Relaxed structures: InP

The outermost plane of In on both faces of a (001) film of InP was replaced by B, Al or Ga. The film has 10 atoms in its cell. They relaxed, at the in-plane lattice that an earlier step gave it.

A (001) film of InP, about 14 Å thick, relaxed in PBE (VASP):
10
Lattice="3.9129 0 0 0 3.9129 0 0 0 24.0783" pbc="T T F"
P 0 0 6.461
In 1.956 1.956 6.608
In 0 0 9.215
P 1.956 1.956 9.34
P 0 0 12.039
In 1.956 1.956 12.039
P 1.956 1.956 14.738
In 0 0 14.863
In 1.956 1.956 17.47
P 0 0 17.617

A (001) film of InP, about 14 Å thick, with B for the outermost In, relaxed in PBE (VASP):
10
Lattice="3.9129 0 0 0 3.9129 0 0 0 24.1242" pbc="T T F"
P 0 0 6.739
B 1.956 1.956 7.155
P 1.956 1.956 9.06
In 0 0 9.3
P 0 0 12.062
In 1.956 1.956 12.062
In 0 0 14.824
P 1.956 1.956 15.065
B 1.956 1.956 16.969
P 0 0 17.385

A (001) film of InP, about 14 Å thick, with Al for the outermost In, relaxed in PBE (VASP):
10
Lattice="3.9129 0 0 0 3.9129 0 0 0 24.1242" pbc="T T F"
P 0 0 6.605
Al 1.956 1.956 6.872
In 0 0 9.257
P 1.956 1.956 9.305
P 0 0 12.062
In 1.956 1.956 12.062
P 1.956 1.956 14.82
In 0 0 14.867
Al 1.956 1.956 17.252
P 0 0 17.519

A (001) film of InP, about 14 Å thick, with Ga for the outermost In, relaxed in PBE (VASP):
10
Lattice="3.9129 0 0 0 3.9129 0 0 0 24.1242" pbc="T T F"
P 0 0 6.614
Ga 1.956 1.956 6.815
In 0 0 9.268
P 1.956 1.956 9.324
P 0 0 12.062
In 1.956 1.956 12.062
P 1.956 1.956 14.8
In 0 0 14.856
Ga 1.956 1.956 17.309
P 0 0 17.51
